Magnetic moments of KMn2Se2O10 (C2/m)

The starting structure is that of RbCu2Se2O10 (C2/m), with Cu replaced by Mn, and Rb replaced by K.

Method
VASP relaxed the atoms and the lattice in PBE+U, with PBE PAW potentials (O, K_sv, Mn_pv, Se), a 520 eV cutoff, Gaussian smearing of 0.05 eV, U = 3.9 eV on Mn d and 5×5×3 k-points along the computed cell's own vectors. r2SCAN was run once at that geometry, with no U, from the same starting spins. The spins are collinear and spin–orbit coupling is left out, so no moment has an orbital part. An atom's moment is the part within a sphere round it, so the atoms' moments needn't add up to the cell's. In a test, such moments on V to Ni lay typically 0.2 to 0.4 μB from measured ordered moments. In a test, a search of spin orders like the one below ended with antiparallel spins for three in four known antiferromagnets, and with parallel ones for seven in eight ferromagnets.

Computing times, on virtual CPUs of a shared server
Method | k-points | Work | Runs | Total CPU time
PBE+U (VASP) | 5×5×3 | 1 cell of 15 atoms, relaxed | 8 | 88 min
r2SCAN (VASP) | 5×5×3 | 1 cell of 15 atoms, fixed geometry | 1 | 29 min
A total includes any relaxation, mostly from another method's geometry, and further runs for band edges, spin states, other properties or references, whose cells and meshes can differ.

In a metal, r2SCAN tends to overstate moments. The PBE+U formation energy is against the pure elements, each relaxed by the same method but with no U on Mn. It includes the fitted corrections of Wang et al. (2021) that the Materials Project uses: −0.687 eV for each O and −1.668 eV for each Mn. In a test on known compounds, such values lay typically 0.05 eV per atom from measured enthalpies, and over 0.18 in one case of ten. It doesn't show whether the crystal is stable against other compounds.

Structure
The crystal is monoclinic, C2/m (No. 12), with a = 9.343 Å, b = 6.218 Å, c = 8.566 Å, β = 111.6°. These and the sites are of the conventional cell, and the computed one has 15 atoms.

Element | Site | Position | Spin moment in PBE+U (μB) | Spin moment in r2SCAN (μB)
O | 4i | 0.1676, 0, 0.1352 | 0.04 | 0.06
O | 4i | 0.1697, 0, 0.4563 | 0.00 | 0.01
O | 8j | 0.4485, 0.2753, 0.2096 | −0.01 | 0.01
O | 4i | 0.6772, 0, 0.0607 | −0.38 | −0.30
K | 2d | 0, 1/2, 1/2 | 0.00 | 0.00
Mn | 4e | 1/4, 1/4, 0 | 3.81 | 3.64
Se | 4i | 0.0588, 0, 0.2577 | 0.02 | 0.02

Results
Property | Method and value
Net spin moment of the 15-atom cell | PBE+U gives 7.00 μB, r2SCAN gives 7.00 μB
Formation energy | PBE+U gives −1.515 eV/atom
Volume | PBE+U gives 15.43 Å³ per atom

In PBE+U the state given has antiparallel spins that don't cancel, and no gap or one of under 0.1 eV. Its spins started with sizes of 5 μB on Mn. The crystal was first relaxed from a start with parallel spins, and one other pattern of signs was then tried at that geometry. The first state is the one given. The other had antiparallel spins that cancel, and lay 316 meV per atom of Mn above it. An order that wasn't tried may lie lower. The relaxation kept the symmetry of the atoms and their starting spins. Any distortions of under 0.02 Å were then averaged out.